Relaxed structures: ScRu2Bi

The outermost plane of Ru on both faces of a (110) film of ScRu2Bi was replaced by Fe, Cu or Os. The film has 16 atoms in its cell. They relaxed, at the in-plane lattice that an earlier step gave it.

A (110) film of ScRu2Bi, about 9 Å thick, relaxed in PBEsol:
16
Lattice="4.5443 0 0 0 6.4265 0 0 0 19.8198" pbc="T T F"
Bi 2.272 0 6.308
Sc 2.272 3.213 6.495
Ru 0 1.533 6.693
Ru 0 4.894 6.693
Ru 2.272 1.61 8.71
Ru 2.272 4.817 8.71
Sc 0 0 8.805
Bi 0 3.213 8.816
Bi 2.272 0 11.004
Sc 2.272 3.213 11.015
Ru 0 1.603 11.109
Ru 0 4.823 11.109
Ru 2.272 1.68 13.127
Ru 2.272 4.746 13.127
Sc 0 0 13.325
Bi 0 3.213 13.512

A (110) film of ScRu2Bi, about 9 Å thick, relaxed in r2SCAN:
16
Lattice="4.5443 0 0 0 6.4265 0 0 0 19.8198" pbc="T T F"
Bi 2.272 0 6.265
Sc 2.272 3.213 6.471
Ru 0 1.538 6.655
Ru 0 4.888 6.655
Ru 2.272 1.606 8.706
Ru 2.272 4.82 8.706
Sc 0 0 8.788
Bi 0 3.213 8.797
Bi 2.272 0 11.023
Sc 2.272 3.213 11.032
Ru 0 1.607 11.113
Ru 0 4.819 11.113
Ru 2.272 1.675 13.165
Ru 2.272 4.751 13.165
Sc 0 0 13.349
Bi 0 3.213 13.555

A (110) film of ScRu2Bi, about 9 Å thick, with Fe for the outermost Ru, spin-polarized, relaxed in PBEsol:
16
Lattice="4.5443 0 0 0 6.4265 0 0 0 20.2048" pbc="T T F"
Bi 2.272 0 5.752
Sc 2.272 3.213 6.199
Fe 0 1.183 7.005
Fe 0 5.244 7.005
Ru 2.272 1.666 8.108
Ru 2.272 4.76 8.108
Bi 0 3.213 8.952
Sc 0 0 9.356
Sc 2.272 3.213 10.849
Bi 2.272 0 11.252
Ru 0 1.547 12.097
Ru 0 4.879 12.097
Fe 2.272 2.031 13.2
Fe 2.272 4.396 13.2
Sc 0 0 14.006
Bi 0 3.213 14.453

A (110) film of ScRu2Bi, about 9 Å thick, with Cu for the outermost Ru, relaxed in PBEsol:
16
Lattice="4.5443 0 0 0 6.4265 0 0 0 20.2048" pbc="T T F"
Bi 2.272 0 6.463
Sc 2.272 3.213 6.731
Cu 0 1.8 6.761
Cu 0 4.626 6.761
Sc 0 0 8.919
Ru 2.272 1.613 8.912
Ru 2.272 4.813 8.912
Bi 0 3.213 9.052
Bi 2.272 0 11.153
Ru 0 1.6 11.292
Sc 2.272 3.213 11.285
Ru 0 4.826 11.292
Cu 2.272 1.413 13.443
Cu 2.272 5.013 13.443
Sc 0 0 13.474
Bi 0 3.213 13.742

A (110) film of ScRu2Bi, about 9 Å thick, with Cu for the outermost Ru, relaxed in r2SCAN:
16
Lattice="4.5443 0 0 0 6.4265 0 0 0 20.2048" pbc="T T F"
Bi 2.272 0 6.418
Cu 0 1.805 6.715
Sc 2.272 3.213 6.698
Cu 0 4.622 6.715
Sc 0 0 8.907
Ru 2.272 1.611 8.91
Ru 2.272 4.816 8.91
Bi 0 3.213 9.035
Bi 2.272 0 11.17
Ru 0 1.603 11.295
Sc 2.272 3.213 11.298
Ru 0 4.824 11.295
Sc 0 0 13.507
Cu 2.272 1.409 13.49
Cu 2.272 5.018 13.49
Bi 0 3.213 13.787

A (110) film of ScRu2Bi, about 9 Å thick, with Os for the outermost Ru, relaxed in PBEsol:
16
Lattice="4.5443 0 0 0 6.4265 0 0 0 20.2048" pbc="T T F"
Bi 2.272 0 6.259
Sc 2.272 3.213 6.592
Os 0 1.369 6.927
Os 0 5.057 6.927
Ru 2.272 1.618 8.804
Ru 2.272 4.808 8.804
Bi 0 3.213 9
Sc 0 0 9.128
Sc 2.272 3.213 11.077
Bi 2.272 0 11.204
Ru 0 1.595 11.401
Ru 0 4.832 11.401
Os 2.272 1.844 13.278
Os 2.272 4.582 13.278
Sc 0 0 13.613
Bi 0 3.213 13.946

A (110) film of ScRu2Bi, about 9 Å thick, with Os for the outermost Ru, relaxed in r2SCAN:
16
Lattice="4.5443 0 0 0 6.4265 0 0 0 20.2048" pbc="T T F"
Bi 2.272 0 6.223
Sc 2.272 3.213 6.581
Os 0 1.363 6.874
Os 0 5.063 6.874
Ru 2.272 1.613 8.828
Ru 2.272 4.813 8.828
Bi 0 3.213 8.966
Sc 0 0 9.101
Sc 2.272 3.213 11.103
Bi 2.272 0 11.239
Ru 0 1.6 11.377
Ru 0 4.827 11.377
Os 2.272 1.85 13.331
Os 2.272 4.577 13.331
Sc 0 0 13.624
Bi 0 3.213 13.981
